Triclinic Cd4Hg2MgZnTe8 from first principles

This crystal was modelled from Cd2HgZnTe4 (Cm; itself made from HgTe by substitution) by replacing 50% of the Zn by Mg in an ordered pattern.

Method
VASP relaxed the cell in HSE06, with PBE PAW potentials (Mg, Zn, Cd, Te_GW, Hg), a 450 eV cutoff, Gaussian smearing of 0.02 eV, 25% exact exchange screened at 0.2 1/Å, and energies, forces and stresses corrected to twice the k-points along each axis by r2SCAN's change. That geometry also served for G0W0@PBEsol (VASP).

Computing times, on virtual CPUs of a shared Intel Xeon server
Method | k-points | One run
HSE06 (VASP) | 2×2×2 | 7.1 min on 16 CPUs
r2SCAN (VASP) | 4×4×4 | 8.7 min on 16 CPUs
r2SCANh (VASP) | 2×2×2 | 5.5 min on 16 CPUs
G0W0@PBEsol (VASP) | 2×2×2 | 74 min on 16 CPUs
evGW0@PBEsol (VASP) | 1×1×1 | 5 min on 12 CPUs
One run is the wall time to compute the 16-atom cell from scratch, at fixed geometry with those k-points, plus any analysis of its bands, orbitals and charges, which differs between methods. Semilocal runs correct the energies, forces and stresses of HSE06 (VASP) for a coarse k-mesh, and a single run's time leaves them out.

The G0W0@PBEsol gap is rough, as its basis and k-mesh aren't fully converged. Spin-orbit coupling is left out of the properties listed below, though the crystal holds Hg and Te. The HSE06 k-mesh is coarse, which can put its gap about 0.05 eV off.

Structure
Triclinic, P1 (No. 1), with a = 7.952 Å, b = 9.188 Å, c = 9.188 Å, α = 119.9°, β = 106.8°, γ = 90.0°
Mg (0.502, 0.750, 0.501)
Zn (0.501, 0.250, 0.000)
Cd (0.997, 0.002, 0.999), (0.993, 0.498, 0.496), (0.503, 0.251, 0.500), (0.500, 0.750, 0.000)
Te (0.617, 0.949, 0.876), (0.615, 0.433, 0.359), (0.627, 0.936, 0.378), (0.620, 0.430, 0.880), (0.131, 0.687, 0.377), (0.143, 0.190, 0.882), (0.125, 0.188, 0.375), (0.120, 0.687, 0.873)
Hg (0.006, 0.001, 0.505), (0.999, 0.496, 0.000)

Properties
Property | Method and value
Band gap (eV) | HSE06 gives 1.25, G0W0@PBEsol gives 1.01
Formation energy (eV/atom) | HSE06 gives −0.562
Volume per atom (Å³) | HSE06 gives 34.28

In HSE06 the gap is direct in this ordered cell; the valence edge is mainly Te p; the conduction edge is mainly Te s, Hg s and Cd s. The self-consistent evGW0@PBEsol in the program VASP gives a band gap of 0.93 eV. vdW-DF3-opt1 typically makes a semiconductor's gap 1.2 eV too narrow. VdW-DF3-opt1 in the program Quantum ESPRESSO disagrees on the band gap, giving 0.35 eV. PBEsol in the program VASP disagrees on the band gap, giving 0.42 eV.

Stability
At 0 K, the machine-learned potential PET-OMat-S+D3(BJ) finds no imaginary vibration in a supercell of 32 atoms.